Fe2Co2Pt3 (I4mm)

This crystal was built from Fe2Co2Ni3 (I4mm; itself made from Ni by substitution) by replacing Ni by Pt.

VASP relaxed the cell in PBE, with PBE PAW potentials (Fe, Co, Pt), a 450 eV cutoff, Gaussian smearing of 0.1 eV. A copy was also relaxed with the machine-learned potential PET-OMat-S.

Computing times, on virtual CPUs of a shared server
Method | k-points | One run
PBE (VASP) | 14×14×14 | 3.2 min on 12 CPUs
PET-OMat-S | n/a | under 1 s on 1 CPU
One run is the wall time to compute the 7-atom cell from scratch, at fixed geometry with those k-points, plus any analysis of its bands, orbitals and charges, which differs between methods.

The density of states is a broadened average over interpolated bands, and can be 20% or more from the value at the Fermi level itself. Bulk Fe2Co2Pt3 was computed with parallel spins. At its relaxed geometry under PBE, the lower of two antiparallel starts ends within 15 meV per magnetic atom, so the true order is left open.

Property | PBE | PET-OMat-S
Formation energy (eV/atom) | −0.110 | −0.112
Spin moment per atom (μB) | 1.46 | n/a
Volume per atom (Å³) | 13.36 | 13.35
Bulk modulus (GPa) | n/a | 193
Density of states at E_F (states/eV per atom) | 0.84 | n/a

It has no band gap in PBE, and the states at the Fermi level are mainly Co d, Fe d and Pt d. The force field EAM disagrees on the volume per atom, giving 12.41 Å³.

At 0 K, PET-OMat-S finds no imaginary vibration at the zone centre.

Tetragonal, I4mm (No. 107), with a = 2.733 Å, c = 25.043 Å
Fe 2a (0, 0, 0.2951), 2a (0, 0, 0.4169)
Co 2a (0, 0, 0.1462), 2a (0, 0, 0.8557)
Pt 2a (0, 0, 0.9900), 2a (0, 0, 0.5755), 2a (0, 0, 0.7205)